Relaxed structures: GeSi5N8

In GeSi5N8, one Si atom in 10 (site 1 of 2) was replaced by Ga, Ce or Bi. All runs used one cell of 28 atoms, in which the atoms and the lattice relaxed.

Ga substituting for Si (site 1 of 2) in GeSi5N8 (I-4), 1 in 10, spin-polarized, relaxed in PBEsol (VASP):
{"group": "P-4", "cell": {"a": 6.522, "c": 6.633}, "sites": [["Ga", "1c", 0.5, 0.5, 0], ["Ge", "2g", 0, 0.5, 0.2446], ["N", "4h", 0.0368, 0.2155, 0.6511], ["N", "4h", 0.0377, 0.2698, 0.0869], ["N", "4h", 0.2284, 0.5324, 0.4066], ["N", "4h", 0.2603, 0.5328, 0.8346], ["Si", "1b", 0, 0, 0.5], ["Si", "4h", 0.1127, 0.7491, 0.8688], ["Si", "4h", 0.248, 0.3796, 0.6228]]}

Ce substituting for Si (site 1 of 2) in GeSi5N8 (I-4), 1 in 10, relaxed in PBEsol (VASP):
{"group": "P-4", "cell": {"a": 6.616, "c": 6.699}, "sites": [["Ce", "1c", 0.5, 0.5, 0], ["Ge", "2g", 0, 0.5, 0.2368], ["N", "4h", 0.0452, 0.2082, 0.6462], ["N", "4h", 0.0485, 0.2677, 0.0839], ["N", "4h", 0.2291, 0.5349, 0.814], ["N", "4h", 0.2338, 0.5317, 0.3938], ["Si", "1b", 0, 0, 0.5], ["Si", "4h", 0.0969, 0.7514, 0.8623], ["Si", "4h", 0.2422, 0.3782, 0.611]]}

Bi substituting for Si (site 1 of 2) in GeSi5N8 (I-4), 1 in 10, spin-polarized, relaxed in PBEsol (VASP):
{"group": "P-4", "cell": {"a": 6.593, "c": 6.746}, "sites": [["Bi", "1c", 0.5, 0.5, 0], ["Ge", "2g", 0, 0.5, 0.2382], ["N", "4h", 0.0431, 0.2091, 0.6474], ["N", "4h", 0.0449, 0.2672, 0.0848], ["N", "4h", 0.2304, 0.5354, 0.8139], ["N", "4h", 0.2305, 0.5323, 0.3984], ["Si", "1b", 0, 0, 0.5], ["Si", "4h", 0.098, 0.7537, 0.8641], ["Si", "4h", 0.2435, 0.377, 0.611]]}
